Relaxed structures: Ru3Ir4Co

A uniaxial stress strained Ru3Ir4Co along [100]. Positive strain is tensile. Indices refer to the conventional cell of the ordered crystal (Amm2). On the tetragonal axes of the simpler crystal in which Co and Ir aren't told apart, [100] is of the type <001>. The atoms and the rest of the lattice relaxed, so that the only stress is the imposed one.

Ru3Ir4Co (Amm2), -1.5% uniaxial strain along [100], relaxed in r2SCAN (VASP):
{"group": "Amm2", "cell": {"a": 3.727, "b": 7.613, "c": 7.593}, "sites": [["Co", "2b", 0.5, 0, 0.2489], ["Ir", "2a", 0, 0, 0.4935], ["Ir", "2b", 0.5, 0, 0.7519], ["Ir", "4e", 0.5, 0.248, 0.0006], ["Ru", "2a", 0, 0, 0.0066], ["Ru", "4d", 0, 0.2442, 0.2489]]}

Ru3Ir4Co (Amm2), -1.5% uniaxial strain along [100], relaxed in PBEsol (GPAW):
{"group": "Amm2", "cell": {"a": 3.705, "b": 7.569, "c": 7.553}, "sites": [["Co", "2b", 0.5, 0, 0.2491], ["Ir", "2a", 0, 0, 0.4941], ["Ir", "2b", 0.5, 0, 0.7517], ["Ir", "4e", 0.5, 0.2481, 0.0005], ["Ru", "2a", 0, 0, 0.0059], ["Ru", "4d", 0, 0.2446, 0.2491]]}

Ru3Ir4Co (Amm2), +1.5% uniaxial strain along [100], relaxed in r2SCAN (VASP):
{"group": "Amm2", "cell": {"a": 3.84, "b": 7.545, "c": 7.53}, "sites": [["Co", "2b", 0.5, 0, 0.2494], ["Ir", "2a", 0, 0, 0.4947], ["Ir", "2b", 0.5, 0, 0.7517], ["Ir", "4e", 0.5, 0.2484, 0.0007], ["Ru", "2a", 0, 0, 0.0048], ["Ru", "4d", 0, 0.2455, 0.249]]}

Ru3Ir4Co (Amm2), +1.5% uniaxial strain along [100], relaxed in PBEsol (GPAW):
{"group": "Amm2", "cell": {"a": 3.818, "b": 7.502, "c": 7.49}, "sites": [["Co", "2b", 0.5, 0, 0.2495], ["Ir", "2a", 0, 0, 0.4953], ["Ir", "2b", 0.5, 0, 0.7516], ["Ir", "4e", 0.5, 0.2485, 0.0006], ["Ru", "2a", 0, 0, 0.0042], ["Ru", "4d", 0, 0.2457, 0.2491]]}

Ru3Ir4Co (Amm2), +3% uniaxial strain along [100], relaxed in r2SCAN (VASP):
{"group": "Amm2", "cell": {"a": 3.897, "b": 7.513, "c": 7.5}, "sites": [["Co", "2b", 0.5, 0, 0.2496], ["Ir", "2a", 0, 0, 0.4953], ["Ir", "2b", 0.5, 0, 0.7517], ["Ir", "4e", 0.5, 0.2486, 0.0007], ["Ru", "2a", 0, 0, 0.0039], ["Ru", "4d", 0, 0.246, 0.249]]}

Ru3Ir4Co (Amm2), +3% uniaxial strain along [100], relaxed in PBEsol (GPAW):
{"group": "Amm2", "cell": {"a": 3.875, "b": 7.471, "c": 7.46}, "sites": [["Co", "2b", 0.5, 0, 0.2497], ["Ir", "2a", 0, 0, 0.4958], ["Ir", "2b", 0.5, 0, 0.7515], ["Ir", "4e", 0.5, 0.2487, 0.0006], ["Ru", "2a", 0, 0, 0.0035], ["Ru", "4d", 0, 0.2462, 0.2492]]}

Ru3Ir4Co (Amm2), +3% uniaxial strain along [100], other dimensions held, relaxed in r2SCAN (VASP):
{"group": "Amm2", "cell": {"a": 3.897, "b": 7.578, "c": 7.561}, "sites": [["Co", "2b", 0.5, 0, 0.2496], ["Ir", "2a", 0, 0, 0.4951], ["Ir", "2b", 0.5, 0, 0.7518], ["Ir", "4e", 0.5, 0.2486, 0.0008], ["Ru", "2a", 0, 0, 0.0041], ["Ru", "4d", 0, 0.2459, 0.249]]}

Ru3Ir4Co (Amm2), +3% uniaxial strain along [100], other dimensions held, relaxed in PBEsol (GPAW):
{"group": "Amm2", "cell": {"a": 3.875, "b": 7.534, "c": 7.52}, "sites": [["Co", "2b", 0.5, 0, 0.2497], ["Ir", "2a", 0, 0, 0.4957], ["Ir", "2b", 0.5, 0, 0.7516], ["Ir", "4e", 0.5, 0.2486, 0.0006], ["Ru", "2a", 0, 0, 0.0036], ["Ru", "4d", 0, 0.2461, 0.2491]]}
